Hexagonal La6RuSn2 from first principles

The starting structure is a calculated one from the Alexandria database (agm002352880).

The geometry is from r2SCAN (our DFT code, 500 eV cutoff) under symmetry constraints. Single-point runs followed with the hybrid HSE06 (our DFT code) and vdW-DF2 (VASP). Values from PBEsol (our DFT code) follow a separate relaxation.

Computing times, on virtual CPUs of a shared AMD EPYC server
Method | k-points | One run
r2SCAN (our DFT code) | 4×4×7 | 71 s on 1 CPU
r2SCAN (VASP) | 4×4×7 | not given
PBEsol (our DFT code) | 4×4×7 | 40 s on 1 CPU
vdW-DF2 (VASP) | 4×4×7 | not given
r2SCAN+SOC (our DFT code) | 4×4×7 | 87 s on 2 CPUs
HSE06 (our DFT code) | 4×4×7 | 2 min on 6 CPUs
One run is the wall time to compute the 9-atom cell from scratch, at fixed geometry with those k-points, plus any analysis of its bands, orbitals and charges, which differs between methods.

HSE06 tends to make a metal's bands too wide and its moments too large, so a GGA is often nearer to measurement. vdW-DF2 is the second nonlocal van der Waals functional, made for molecules. The density of states is a broadened average over interpolated bands, and can be 20% or more from the value at the Fermi level itself.

Hexagonal, P-62m (No. 189), with a = 8.445 Å, c = 4.562 Å
Ru 1a (0, 0, 0)
Sn 2d (1/3, 2/3, 1/2)
La 3f (0, 0.4214, 0), 3g (0, 0.7740, 1/2)

Property | Method and value
Formation energy (eV/atom) | r2SCAN gives −0.583, PBEsol gives −0.507
Volume per atom (Å³) | r2SCAN gives 31.31, PBEsol gives 29.62
Density of states at E_F (states/eV per atom) | r2SCAN gives 1.07, HSE06 gives 0.83, PBEsol gives 1.26, vdW-DF2 gives 1.28

It has no band gap in r2SCAN. It has none in HSE06 either. The machine-learned potential SevenNet-0 has no result, as it relaxes the parent to another structure.

At 0 K, PBEsol finds no imaginary vibration at the zone centre.